Relaxed structures from a DFT study of interstitial B in C (Fd-3m)

They can include metastable forms and reference structures, such as a clean host or a free molecule. Learned potentials proposed many of the starting structures, and made any amorphous part.

A periodic cell (BC128, charge -3), relaxed in HSE06:
129
Lattice="7.1195 -7.1195 0 7.1195 0 7.1195 0 -7.1195 7.1195" pbc="T T T"
C 6.673 -5.783 1.336
C 4.905 -4.002 1.339
C 3.148 -2.225 1.34
C 1.439 -0.452 1.402
C 7.58 -8.426 2.211
C 5.776 -6.669 2.221
C 4.003 -4.887 2.232
C 2.228 -3.103 2.228
C 6.68 -7.552 3.107
C 4.905 -5.779 3.118
C 8.463 -5.781 3.114
C 3.116 -3.997 3.122
C 6.694 -3.997 3.123
C 1.325 -2.217 3.112
C 4.91 -2.214 3.135
C 3.127 -0.43 3.13
C 7.565 -10.23 4.009
C 5.793 -8.446 4.002
C 9.336 -8.448 4.005
C 4.022 -6.663 4.005
C 7.564 -6.667 4
C 2.228 -4.891 4.016
C 5.792 -4.88 4.009
C 4.005 -3.103 4.015
C 6.676 -9.341 4.897
C 4.911 -7.557 4.896
C 8.447 -7.556 4.895
C 3.148 -5.777 4.895
C 6.682 -5.772 4.896
C 10.22 -5.773 4.897
C 1.325 -4.007 4.902
C 4.91 -3.983 4.905
C 8.472 -4.001 4.898
C 3.094 -2.222 4.897
C 6.717 -2.213 4.904
C 4.83 -0.427 4.872
C 7.58 -12.029 5.811
C 5.793 -10.237 5.793
C 9.335 -10.235 5.79
C 7.562 -8.45 5.789
C 11.08 -8.457 5.782
C 4.026 -8.449 5.789
C 2.277 -6.658 5.777
C 5.793 -6.663 5.789
C 9.328 -6.665 5.788
C 4.021 -4.878 5.791
C 7.565 -4.879 5.788
C 5.792 -3.084 5.804
C 8.542 -2.271 6.645
C 6.68 -11.132 6.686
C 4.91 -9.343 6.681
C 8.448 -9.344 6.683
C 3.146 -7.557 6.682
C 6.679 -7.557 6.681
C 10.203 -7.556 6.683
C 4.909 -5.771 6.683
C 8.447 -5.771 6.68
C 1.437 -5.72 6.666
C 11.927 -5.738 6.672
C 3.126 -3.99 6.689
C 6.679 -3.982 6.679
C 10.242 -3.999 6.677
C 4.83 -2.245 6.694
C 13.199 -7.441 6.798
C 7.565 -3.076 7.542
B 7.746 -13.775 7.587
C 5.777 -12.018 7.568
C 9.385 -11.982 7.559
C 4.022 -10.234 7.574
C 7.563 -10.239 7.571
C 11.1 -10.239 7.565
C 2.277 -8.46 7.58
C 9.327 -8.45 7.573
C 12.693 -8.456 7.615
C 5.793 -8.45 7.575
C 4.022 -6.665 7.573
C 7.561 -6.664 7.574
C 11.065 -6.657 7.582
C 5.791 -4.876 7.571
C 9.331 -4.877 7.573
C 6.663 -2.16 8.409
C 8.463 -11.125 8.457
C 6.682 -9.342 8.466
C 10.219 -9.342 8.466
C 4.909 -7.556 8.466
C 8.447 -7.557 8.467
C 11.924 -7.566 8.503
C 3.138 -5.773 8.466
C 6.676 -5.772 8.466
C 10.207 -5.769 8.468
C 4.898 -3.99 8.46
C 8.445 -3.98 8.457
C 7.558 -12.008 9.349
C 9.339 -10.235 9.346
C 12.908 -10.214 9.34
C 9.386 -13.799 9.377
C 11.138 -12.006 9.352
C 5.792 -10.23 9.357
C 7.565 -8.45 9.359
C 4.021 -8.448 9.36
C 11.085 -8.441 9.375
C 5.791 -6.667 9.361
C 9.331 -6.665 9.361
C 7.561 -4.882 9.355
C 10.241 -11.12 10.238
C 8.471 -9.34 10.237
C 12.015 -9.333 10.235
C 10.242 -7.561 10.239
C 4.898 -5.778 10.249
C 6.668 -3.995 10.243
C 6.679 -7.559 10.256
C 8.445 -5.78 10.257
C 11.1 -13.793 11.119
C 9.339 -12.012 11.123
C 12.908 -12.017 11.144
C 7.571 -10.226 11.132
C 11.141 -10.231 11.127
C 9.398 -8.449 11.095
C 5.792 -8.434 11.153
C 7.566 -6.695 11.161
C 12.015 -11.122 12.024
C 10.266 -9.347 12.011
C 8.544 -7.592 11.965
C 6.663 -5.829 12.077
C 7.782 -8.553 12.799
C 12.694 -13.747 12.898
C 11.086 -11.984 12.918
C 9.397 -10.263 12.909
C 7.353 -7.644 13.718

A periodic cell (BC128, charge +2, net moment 1 μB), relaxed in HSE06:
129
Lattice="7.1195 -7.1195 0 7.1195 0 7.1195 0 -7.1195 7.1195" pbc="T T T"
C 6.68 -5.902 1.331
C 4.851 -3.993 1.346
C 3.111 -2.227 1.332
C 1.347 -0.469 1.332
C 7.566 -8.469 2.22
C 5.764 -6.699 2.238
C 3.989 -4.902 2.228
C 2.223 -3.122 2.22
C 6.68 -7.579 3.114
C 4.89 -5.785 3.117
C 8.476 -5.812 3.129
C 3.112 -4.01 3.113
C 1.338 -2.233 3.109
C 4.89 -2.222 3.12
C 3.119 -0.452 3.111
C 6.661 -3.995 3.156
C 7.566 -10.241 3.993
C 5.782 -8.46 3.998
C 9.345 -8.461 3.999
C 4.005 -6.683 4.001
C 7.562 -6.688 4.01
C 2.229 -4.904 3.994
C 5.776 -4.902 4.018
C 4.002 -3.121 4.003
C 6.68 -9.345 4.88
C 4.897 -7.571 4.891
C 8.46 -7.571 4.891
C 3.12 -5.793 4.887
C 6.676 -5.791 4.897
C 10.237 -5.793 4.89
C 1.348 -4.01 4.872
C 4.894 -4.008 4.895
C 8.457 -4.011 4.896
C 3.118 -2.229 4.889
C 6.675 -2.228 4.896
C 4.896 -0.453 4.888
C 7.582 -12.036 5.734
C 5.765 -10.221 5.76
C 9.352 -10.246 5.774
C 4.004 -8.461 5.778
C 7.562 -8.453 5.774
C 11.125 -8.461 5.781
C 2.233 -6.691 5.771
C 5.784 -6.68 5.781
C 9.345 -6.679 5.781
C 4.011 -4.903 5.775
C 7.565 -4.901 5.784
C 5.786 -3.122 5.784
C 6.679 -11.128 6.558
C 4.891 -9.345 6.676
C 8.477 -9.332 6.651
C 3.12 -7.574 6.668
C 6.676 -7.564 6.669
C 10.237 -7.57 6.668
C 1.351 -5.805 6.655
C 4.899 -5.791 6.669
C 8.456 -5.79 6.671
C 12 -5.809 6.651
C 3.135 -4.012 6.66
C 6.676 -4.012 6.672
C 10.23 -4.01 6.669
C 4.898 -2.232 6.669
C 8.457 -2.234 6.669
C 6.677 -0.468 6.661
C 7.583 -13.847 7.543
C 9.39 -12.038 7.543
C 5.676 -12.017 7.563
C 3.986 -10.23 7.559
C 11.131 -10.241 7.558
C 7.563 -10.131 7.558
C 2.228 -8.466 7.557
C 9.351 -8.453 7.562
C 12.905 -8.467 7.559
C 5.776 -8.444 7.559
C 4.011 -6.686 7.557
C 7.564 -6.678 7.56
C 11.118 -6.685 7.562
C 5.787 -4.902 7.56
C 9.341 -4.9 7.56
C 7.565 -3.123 7.559
B 7.119 -11.577 8.004
C 8.565 -11.134 8.448
C 10.245 -9.346 8.447
C 12.011 -7.58 8.447
C 3.136 -5.801 8.449
C 6.678 -5.789 8.45
C 10.229 -5.791 8.45
C 4.9 -4.012 8.448
C 8.455 -4.011 8.45
C 6.678 -2.235 8.449
C 6.66 -9.306 8.466
C 4.894 -7.566 8.451
C 8.457 -7.564 8.45
C 9.352 -13.806 9.334
C 11.131 -12.022 9.339
C 12.905 -10.242 9.338
C 4.003 -8.458 9.341
C 11.125 -8.461 9.342
C 7.564 -8.444 9.348
C 5.785 -6.677 9.339
C 9.345 -6.681 9.34
C 7.566 -4.901 9.338
C 5.772 -10.227 9.354
C 9.363 -10.223 9.358
C 7.564 -12.022 9.45
C 10.245 -11.133 10.235
C 12.018 -9.352 10.227
C 8.45 -9.346 10.235
C 6.676 -7.564 10.232
C 10.235 -7.571 10.229
C 4.898 -5.791 10.229
C 8.457 -5.792 10.226
C 6.677 -4.011 10.225
C 11.126 -13.8 11.119
C 9.351 -12.019 11.126
C 12.905 -12.021 11.113
C 7.565 -10.232 11.137
C 11.125 -10.237 11.119
C 5.787 -8.457 11.122
C 9.345 -8.461 11.119
C 7.566 -6.684 11.114
C 12.011 -11.133 12
C 10.235 -9.351 12.01
C 8.457 -7.575 12.006
C 6.677 -5.8 11.992
C 12.911 -13.807 12.893
C 11.117 -12.018 12.894
C 9.343 -10.241 12.9
C 7.566 -8.466 12.896

A periodic cell (BC128, charge +1), relaxed in DD-RSH-CAM:
129
Lattice="7.1195 -7.1195 0 7.1195 0 7.1195 0 -7.1195 7.1195" pbc="T T T"
B 0.423 -0.239 0.428
C 4.886 -3.97 1.342
C 3.146 -2.25 1.343
C 6.646 -5.589 1.404
C 1.44 -0.599 1.434
C 5.809 -6.659 2.215
C 4.011 -4.887 2.23
C 2.235 -3.127 2.235
C 7.572 -8.513 2.274
C 6.694 -7.558 3.116
C 4.906 -5.776 3.118
C 8.457 -5.769 3.121
C 3.125 -4.005 3.124
C 6.683 -3.966 3.143
C 1.346 -2.249 3.143
C 4.899 -2.213 3.121
C 3.126 -0.436 3.125
C 7.567 -10.228 4.013
C 5.789 -8.441 4.006
C 9.349 -8.448 4.013
C 4.009 -6.665 4.013
C 7.572 -6.664 4.008
C 2.228 -4.887 4.012
C 5.792 -4.886 4.011
C 4.01 -3.109 4.01
C 6.681 -9.323 4.896
C 4.9 -7.553 4.9
C 8.464 -7.553 4.899
C 3.116 -5.776 4.907
C 6.682 -5.779 4.899
C 10.245 -5.779 4.9
C 1.345 -3.972 4.886
C 4.898 -4.007 4.897
C 8.463 -4.006 4.897
C 6.679 -2.257 4.869
C 3.122 -2.213 4.897
C 4.892 -0.439 4.89
C 7.557 -11.933 5.754
C 5.781 -10.2 5.783
C 9.353 -10.209 5.789
C 11.125 -8.451 5.788
C 4.004 -8.441 5.79
C 7.57 -8.436 5.788
C 2.211 -6.662 5.812
C 5.788 -6.665 5.789
C 9.352 -6.666 5.789
C 4.01 -4.887 5.793
C 7.571 -4.895 5.788
C 5.783 -3.13 5.783
C 1.4 -5.599 6.649
C 6.57 -0.635 6.56
C 6.669 -11.064 6.669
C 4.897 -9.323 6.68
C 8.465 -9.319 6.679
C 3.117 -7.559 6.694
C 6.681 -7.551 6.68
C 10.244 -7.554 6.678
C 4.9 -5.779 6.68
C 8.463 -5.781 6.679
C 12.028 -5.778 6.687
C 3.143 -3.967 6.681
C 6.679 -4.013 6.678
C 10.247 -4.007 6.68
C 4.873 -2.256 6.677
C 8.469 -2.262 6.67
C 7.577 -13.156 7.586
C 5.752 -11.931 7.561
C 9.401 -11.923 7.58
C 4.013 -10.228 7.569
C 7.571 -10.194 7.572
C 11.127 -10.228 7.571
C 2.276 -8.515 7.576
C 12.855 -8.526 7.559
C 5.788 -8.436 7.57
C 9.353 -8.436 7.572
C 4.008 -6.665 7.573
C 7.57 -6.666 7.571
C 11.134 -6.666 7.569
C 5.788 -4.895 7.572
C 9.353 -4.896 7.57
C 7.569 -3.134 7.571
C 12.029 -7.56 8.444
C 8.478 -11.061 8.477
C 6.68 -9.319 8.463
C 10.249 -9.323 8.461
C 4.9 -7.553 8.463
C 8.463 -7.551 8.462
C 3.123 -5.77 8.457
C 6.681 -5.781 8.462
C 10.245 -5.78 8.462
C 4.898 -4.006 8.462
C 8.465 -4.013 8.463
C 6.67 -2.261 8.468
C 4.012 -8.449 9.35
C 9.353 -13.791 9.354
C 11.129 -12.007 9.355
C 7.579 -11.921 9.402
C 5.788 -10.209 9.354
C 9.36 -10.197 9.361
C 12.903 -10.246 9.357
C 7.571 -8.436 9.354
C 11.137 -8.439 9.351
C 5.789 -6.666 9.352
C 9.352 -6.666 9.353
C 7.569 -4.895 9.354
C 10.243 -11.111 10.242
C 8.463 -9.323 10.247
C 12.023 -9.336 10.239
C 6.679 -7.554 10.242
C 10.244 -7.553 10.243
C 4.901 -5.779 10.243
C 8.462 -5.78 10.244
C 6.681 -4.007 10.246
C 11.128 -13.79 11.129
C 9.354 -12.007 11.129
C 12.908 -12.009 11.136
C 7.57 -10.229 11.128
C 11.13 -10.223 11.131
C 5.788 -8.452 11.124
C 9.351 -8.44 11.137
C 7.569 -6.667 11.134
C 12.022 -11.112 12.021
C 10.241 -9.337 12.022
C 8.445 -7.562 12.027
C 6.687 -5.778 12.025
C 12.903 -13.806 12.902
C 11.135 -12.01 12.909
C 9.357 -10.247 12.905
C 7.557 -8.53 12.852

A periodic cell (BC128, net moment 1 μB), relaxed in DD-RSH-CAM:
129
Lattice="7.1195 -7.1195 0 7.1195 0 7.1195 0 -7.1195 7.1195" pbc="T T T"
C 4.863 -4.001 1.342
C 3.111 -2.226 1.342
C 6.589 -5.765 1.394
C 1.374 -0.447 1.365
C 7.576 -8.447 2.238
C 5.742 -6.679 2.248
C 3.984 -4.899 2.235
C 2.219 -3.114 2.233
C 6.667 -7.565 3.121
C 4.87 -5.792 3.133
C 8.447 -5.78 3.121
C 3.104 -4.007 3.123
C 1.332 -2.226 3.126
C 4.882 -2.229 3.129
C 3.124 -0.451 3.14
C 6.635 -4.001 3.158
C 7.56 -10.23 4.008
C 5.775 -8.456 4.008
C 9.343 -8.467 4.022
C 3.99 -6.68 4.014
C 7.562 -6.682 4.008
C 2.214 -4.898 4.008
C 5.774 -4.9 4.018
C 3.999 -3.126 4.016
C 6.661 -9.348 4.898
C 4.889 -7.566 4.901
C 8.452 -7.576 4.903
C 3.117 -5.779 4.896
C 6.681 -5.792 4.899
C 10.226 -5.794 4.902
C 1.311 -4.013 4.888
C 4.921 -4.011 4.886
C 8.454 -4.007 4.9
C 3.11 -2.247 4.916
C 6.681 -2.226 4.9
C 4.882 -0.454 4.902
C 7.439 -12.001 5.697
C 4.076 -4.902 5.749
C 9.34 -10.277 5.816
C 5.741 -10.227 5.778
C 7.561 -8.472 5.79
C 11.12 -8.467 5.797
C 3.985 -8.443 5.79
C 5.802 -6.689 5.786
C 9.338 -6.686 5.791
C 2.207 -6.644 5.782
C 7.568 -4.9 5.79
C 5.8 -3.115 5.789
C 1.168 -5.746 6.495
C 3.283 -3.999 6.646
C 6.649 -0.455 6.649
C 6.6 -11.115 6.658
C 8.441 -9.371 6.694
C 4.87 -9.339 6.678
C 6.681 -7.58 6.68
C 10.225 -7.579 6.681
C 3.107 -7.546 6.7
C 4.942 -5.804 6.674
C 8.455 -5.793 6.68
C 11.991 -5.793 6.68
C 6.69 -4.005 6.681
C 10.223 -4.006 6.679
C 4.923 -2.214 6.683
C 8.455 -2.215 6.682
C 8.654 -12.099 7.546
B 7.512 -13.797 7.627
C 5.734 -12.011 7.579
C 3.984 -10.232 7.572
C 7.465 -10.206 7.566
C 11.19 -10.213 7.566
C 5.777 -8.464 7.571
C 9.335 -8.476 7.569
C 2.227 -8.449 7.582
C 12.908 -8.447 7.565
C 4.085 -6.726 7.589
C 7.568 -6.687 7.569
C 11.107 -6.685 7.571
C 2.829 -4.968 7.599
C 5.812 -4.901 7.572
C 9.337 -4.899 7.57
C 7.571 -3.109 7.571
C 10.227 -9.374 8.442
C 8.224 -11.112 8.492
C 6.633 -9.334 8.46
C 4.929 -7.597 8.466
C 8.452 -7.58 8.459
C 12 -7.574 8.46
C 6.69 -5.794 8.462
C 10.223 -5.792 8.461
C 4.942 -4.003 8.474
C 8.455 -4.005 8.461
C 6.689 -2.212 8.46
C 3.322 -5.855 8.557
C 9.318 -10.284 9.316
C 7.554 -8.467 9.345
C 11.11 -8.472 9.345
C 9.336 -6.686 9.348
C 7.567 -4.898 9.35
C 9.377 -13.797 9.366
C 7.451 -12.013 9.416
C 11.21 -12.03 9.409
C 5.753 -10.235 9.36
C 12.924 -10.226 9.352
C 4.004 -8.462 9.357
C 5.802 -6.687 9.356
C 10.231 -11.15 10.23
C 8.444 -9.366 10.228
C 12.01 -9.35 10.236
C 6.679 -7.577 10.24
C 10.225 -7.576 10.236
C 8.451 -5.792 10.237
C 6.679 -4.005 10.239
C 4.928 -5.793 10.267
C 11.126 -13.803 11.141
C 9.336 -12.021 11.129
C 12.891 -12.018 11.121
C 7.553 -10.239 11.136
C 11.106 -10.237 11.12
C 5.779 -8.461 11.133
C 9.332 -8.463 11.121
C 7.551 -6.677 11.121
C 11.989 -11.127 12.009
C 10.222 -9.344 12.016
C 8.447 -7.565 12.012
C 6.619 -5.785 11.977
C 12.876 -13.803 12.899
C 11.105 -12.019 12.908
C 9.335 -10.232 12.91
C 7.556 -8.452 12.906

A periodic cell (BC128, charge -1), relaxed in DD-RSH-CAM:
129
Lattice="7.1195 -7.1195 0 7.1195 0 7.1195 0 -7.1195 7.1195" pbc="T T T"
C 4.863 -4.002 1.341
C 3.11 -2.218 1.339
C 6.59 -5.77 1.391
C 1.37 -0.427 1.35
C 7.579 -8.437 2.23
C 5.741 -6.683 2.242
C 3.984 -4.902 2.232
C 2.22 -3.11 2.229
C 6.667 -7.565 3.118
C 4.87 -5.798 3.129
C 8.438 -5.779 3.129
C 3.104 -4.007 3.117
C 1.331 -2.22 3.119
C 4.88 -2.225 3.124
C 3.119 -0.438 3.132
C 6.624 -4.008 3.168
C 7.564 -10.228 4.003
C 5.777 -8.458 4.009
C 9.345 -8.463 4.016
C 3.988 -6.686 4.008
C 7.563 -6.686 4.012
C 2.216 -4.899 4.002
C 5.773 -4.902 4.015
C 4.002 -3.125 4.008
C 6.664 -9.352 4.899
C 4.89 -7.567 4.901
C 8.453 -7.583 4.906
C 3.123 -5.782 4.886
C 6.682 -5.795 4.9
C 10.226 -5.794 4.905
C 1.311 -4.012 4.881
C 4.931 -4.016 4.87
C 8.452 -4.007 4.905
C 3.11 -2.249 4.907
C 6.681 -2.226 4.9
C 4.879 -0.453 4.9
C 7.449 -11.996 5.692
C 4.098 -4.906 5.717
C 9.353 -10.293 5.807
C 5.744 -10.226 5.785
C 7.566 -8.485 5.796
C 11.118 -8.473 5.793
C 3.983 -8.433 5.796
C 5.806 -6.693 5.788
C 9.339 -6.691 5.793
C 2.198 -6.623 5.791
C 7.568 -4.902 5.792
C 5.799 -3.119 5.783
C 1.152 -5.727 6.512
C 3.304 -4.041 6.593
C 6.606 -11.119 6.661
C 8.451 -9.395 6.702
C 4.87 -9.334 6.681
C 6.685 -7.586 6.682
C 10.225 -7.588 6.682
C 3.101 -7.525 6.704
C 4.947 -5.802 6.668
C 8.456 -5.796 6.681
C 11.991 -5.794 6.681
C 6.691 -4.005 6.68
C 10.223 -4.004 6.681
C 4.915 -2.227 6.681
C 8.454 -2.209 6.683
C 6.632 -0.465 6.654
C 11.18 -10.239 7.549
B 7.507 -13.789 7.58
C 8.679 -12.063 7.579
C 5.736 -12.014 7.58
C 3.984 -10.229 7.574
C 7.478 -10.23 7.587
C 5.777 -8.462 7.576
C 9.335 -8.49 7.569
C 12.898 -8.458 7.558
C 2.226 -8.437 7.581
C 4.074 -6.698 7.596
C 7.569 -6.691 7.571
C 11.106 -6.691 7.569
C 2.832 -4.946 7.569
C 5.814 -4.901 7.57
C 9.337 -4.9 7.571
C 7.571 -3.106 7.57
C 10.219 -9.398 8.438
C 6.636 -9.341 8.464
C 4.924 -7.584 8.466
C 8.453 -7.588 8.459
C 11.995 -7.583 8.458
C 6.69 -5.795 8.462
C 10.223 -5.796 8.459
C 4.944 -4.003 8.474
C 8.455 -4.003 8.459
C 6.688 -2.209 8.457
C 8.217 -11.148 8.552
C 3.326 -5.794 8.569
C 9.307 -10.295 9.332
C 12.926 -10.225 9.349
C 7.554 -8.471 9.349
C 11.105 -8.485 9.341
C 9.335 -6.69 9.347
C 7.568 -4.897 9.349
C 9.373 -13.77 9.354
C 7.434 -12.014 9.437
C 11.221 -12.019 9.424
C 5.751 -10.237 9.362
C 4.002 -8.452 9.354
C 5.802 -6.684 9.36
C 10.235 -11.146 10.244
C 8.444 -9.368 10.237
C 12.01 -9.352 10.237
C 6.679 -7.576 10.241
C 10.224 -7.584 10.233
C 8.451 -5.793 10.235
C 6.68 -4.003 10.239
C 4.933 -5.786 10.275
C 11.125 -13.8 11.14
C 9.335 -12.021 11.136
C 12.895 -12.017 11.127
C 7.548 -10.242 11.14
C 11.107 -10.233 11.129
C 5.777 -8.46 11.132
C 9.329 -8.46 11.127
C 7.55 -6.676 11.123
C 11.993 -11.125 12.015
C 10.222 -9.337 12.023
C 8.447 -7.555 12.018
C 6.622 -5.781 11.979
C 12.873 -13.806 12.898
C 11.106 -12.019 12.911
C 9.334 -10.228 12.914
C 7.55 -8.449 12.907

A periodic cell (BC128, charge -2, net moment 1 μB), relaxed in DD-RSH-CAM:
129
Lattice="7.1195 -7.1195 0 7.1195 0 7.1195 0 -7.1195 7.1195" pbc="T T T"
C 4.861 -4.002 1.341
C 3.11 -2.222 1.339
C 1.362 -0.439 1.346
C 6.586 -5.773 1.384
C 7.579 -8.444 2.23
C 5.739 -6.68 2.243
C 3.983 -4.9 2.237
C 2.22 -3.113 2.234
C 6.667 -7.565 3.116
C 4.868 -5.796 3.135
C 8.445 -5.774 3.104
C 3.104 -4.008 3.126
C 1.331 -2.224 3.126
C 4.879 -2.226 3.125
C 3.119 -0.438 3.121
C 6.627 -4.008 3.156
C 7.568 -10.235 4.016
C 5.776 -8.458 4.009
C 9.347 -8.463 4.014
C 3.985 -6.679 4.021
C 7.566 -6.681 4
C 2.216 -4.898 4.019
C 5.775 -4.898 4.013
C 4.003 -3.124 4.014
C 6.665 -9.352 4.901
C 4.89 -7.567 4.903
C 8.454 -7.578 4.898
C 3.115 -5.773 4.914
C 6.683 -5.793 4.894
C 10.225 -5.793 4.895
C 1.319 -4.018 4.906
C 4.931 -4.015 4.877
C 8.453 -4.008 4.895
C 3.112 -2.246 4.913
C 6.683 -2.229 4.897
C 4.878 -0.452 4.898
C 7.46 -12.015 5.722
C 4.086 -4.89 5.74
C 9.36 -10.285 5.823
C 5.743 -10.23 5.783
C 7.567 -8.478 5.793
C 11.123 -8.468 5.794
C 3.982 -8.439 5.795
C 5.806 -6.688 5.787
C 9.339 -6.688 5.788
C 2.193 -6.625 5.815
C 7.569 -4.901 5.786
C 5.801 -3.116 5.784
C 1.119 -5.79 6.568
C 3.318 -3.998 6.634
C 6.604 -11.119 6.665
C 8.446 -9.382 6.7
C 4.87 -9.337 6.679
C 6.684 -7.583 6.679
C 10.225 -7.583 6.68
C 3.105 -7.535 6.705
C 4.946 -5.802 6.672
C 8.456 -5.794 6.678
C 11.989 -5.795 6.68
C 6.692 -4.006 6.679
C 10.222 -4.006 6.678
C 4.926 -2.216 6.687
C 8.454 -2.215 6.681
C 6.618 -0.485 6.66
C 11.195 -10.215 7.546
B 7.481 -13.818 7.569
C 5.733 -12.015 7.58
C 8.684 -12.045 7.573
C 3.983 -10.232 7.573
C 7.461 -10.21 7.583
C 5.778 -8.462 7.575
C 9.335 -8.481 7.57
C 12.896 -8.461 7.557
C 2.224 -8.445 7.581
C 4.083 -6.716 7.595
C 7.57 -6.689 7.57
C 11.105 -6.689 7.571
C 2.857 -4.9 7.598
C 5.817 -4.901 7.571
C 9.337 -4.9 7.57
C 7.571 -3.11 7.57
C 10.226 -9.388 8.436
C 8.205 -11.11 8.509
C 6.629 -9.332 8.458
C 4.932 -7.593 8.46
C 8.453 -7.583 8.461
C 11.995 -7.581 8.46
C 3.331 -5.824 8.524
C 6.692 -5.794 8.463
C 10.222 -5.795 8.463
C 4.947 -4.003 8.472
C 8.456 -4.005 8.462
C 6.687 -2.214 8.46
C 9.376 -13.773 9.332
C 9.306 -10.293 9.307
C 7.552 -8.468 9.349
C 11.104 -8.479 9.343
C 7.442 -12.005 9.409
C 11.213 -12.038 9.404
C 5.75 -10.234 9.36
C 12.928 -10.231 9.351
C 4.004 -8.456 9.351
C 5.804 -6.687 9.359
C 9.335 -6.688 9.353
C 7.57 -4.899 9.354
C 10.23 -11.154 10.219
C 8.445 -9.365 10.23
C 12.01 -9.353 10.235
C 6.68 -7.575 10.243
C 10.223 -7.579 10.242
C 8.453 -5.792 10.245
C 6.683 -4.006 10.246
C 4.936 -5.788 10.27
C 11.126 -13.8 11.132
C 9.335 -12.022 11.12
C 12.898 -12.022 11.13
C 7.549 -10.242 11.13
C 11.104 -10.24 11.117
C 5.777 -8.461 11.132
C 9.325 -8.46 11.128
C 7.551 -6.677 11.132
C 11.992 -11.128 12.01
C 10.222 -9.342 12.016
C 8.446 -7.557 12.028
C 6.626 -5.783 11.991
C 12.871 -13.811 12.901
C 11.104 -12.021 12.906
C 9.334 -10.232 12.908
C 7.546 -8.455 12.908

A periodic cell (BC128, charge +3), relaxed in DD-RSH-CAM:
129
Lattice="7.1195 -7.1195 0 7.1195 0 7.1195 0 -7.1195 7.1195" pbc="T T T"
C 4.876 -3.995 1.346
C 3.114 -2.228 1.337
C 1.349 -0.468 1.349
C 6.639 -5.829 1.376
C 7.558 -8.468 2.229
C 3.994 -4.901 2.227
C 2.222 -3.12 2.221
C 5.751 -6.708 2.253
C 6.676 -7.576 3.123
C 4.885 -5.785 3.122
C 8.468 -5.803 3.133
C 3.114 -4.005 3.112
C 6.661 -3.996 3.132
C 1.339 -2.229 3.112
C 4.892 -2.225 3.116
C 3.12 -0.452 3.118
C 7.558 -10.232 3.993
C 5.774 -8.457 4.003
C 9.343 -8.458 4.003
C 4 -6.682 4.004
C 7.559 -6.683 4.014
C 2.226 -4.9 3.993
C 5.778 -4.902 4.012
C 4.004 -3.119 4.003
C 6.676 -9.339 4.885
C 4.893 -7.566 4.895
C 8.459 -7.567 4.894
C 3.12 -5.783 4.887
C 6.674 -5.788 4.899
C 10.233 -5.792 4.894
C 1.349 -3.993 4.873
C 4.896 -4.005 4.894
C 8.452 -4.009 4.898
C 3.12 -2.224 4.888
C 6.671 -2.228 4.894
C 4.893 -0.451 4.89
C 7.561 -12.011 5.706
C 5.75 -10.207 5.753
C 9.348 -10.232 5.777
C 3.999 -8.456 5.779
C 11.123 -8.457 5.783
C 7.559 -8.448 5.778
C 2.248 -6.703 5.757
C 5.782 -6.677 5.784
C 9.341 -6.676 5.785
C 4.012 -4.901 5.779
C 7.561 -4.899 5.787
C 5.785 -3.12 5.784
C 6.636 -11.086 6.632
C 1.369 -5.817 6.642
C 4.884 -9.338 6.675
C 8.468 -9.328 6.657
C 3.119 -7.573 6.677
C 6.674 -7.562 6.673
C 10.234 -7.567 6.669
C 4.899 -5.787 6.674
C 8.453 -5.787 6.674
C 11.995 -5.8 6.66
C 3.134 -3.994 6.659
C 6.675 -4.009 6.674
C 10.227 -4.009 6.674
C 4.896 -2.229 6.67
C 8.453 -2.233 6.674
C 6.661 -0.466 6.662
C 7.562 -13.873 7.571
C 5.707 -12.016 7.561
B 7.555 -12.015 7.562
C 9.42 -12.017 7.563
C 3.993 -10.233 7.56
C 7.561 -10.161 7.556
C 11.131 -10.233 7.565
C 2.226 -8.466 7.561
C 12.898 -8.466 7.567
C 5.778 -8.449 7.559
C 9.345 -8.448 7.564
C 4.011 -6.681 7.561
C 7.561 -6.674 7.562
C 11.113 -6.681 7.566
C 5.785 -4.898 7.563
C 9.338 -4.898 7.563
C 7.561 -3.121 7.563
C 10.239 -9.342 8.448
C 8.489 -11.097 8.484
C 6.662 -9.329 8.464
C 4.896 -7.567 8.456
C 8.452 -7.563 8.452
C 12.004 -7.576 8.45
C 3.134 -5.802 8.467
C 6.675 -5.787 8.452
C 10.228 -5.787 8.452
C 4.899 -4.008 8.452
C 8.453 -4.008 8.452
C 6.674 -2.234 8.453
C 9.348 -13.803 9.349
C 11.131 -12.015 9.347
C 5.779 -10.234 9.346
C 12.901 -10.237 9.343
C 4.004 -8.458 9.342
C 11.118 -8.459 9.347
C 7.564 -8.449 9.345
C 5.785 -6.676 9.341
C 9.34 -6.677 9.342
C 7.562 -4.897 9.339
C 7.56 -12.025 9.42
C 9.366 -10.212 9.369
C 10.239 -11.132 10.239
C 8.449 -9.341 10.239
C 12.012 -9.349 10.232
C 6.672 -7.567 10.232
C 10.23 -7.566 10.231
C 4.896 -5.791 10.232
C 8.452 -5.787 10.227
C 6.674 -4.008 10.227
C 11.124 -13.797 11.123
C 9.345 -12.016 11.132
C 12.897 -12.013 11.113
C 7.564 -10.234 11.132
C 11.118 -10.233 11.122
C 5.784 -8.457 11.122
C 9.344 -8.458 11.123
C 7.564 -6.681 11.114
C 12.003 -11.129 12.003
C 10.229 -9.348 12.014
C 8.45 -7.573 12.006
C 6.661 -5.799 11.994
C 12.899 -13.8 12.899
C 11.112 -12.014 12.899
C 9.34 -10.239 12.904
C 7.565 -8.465 12.9
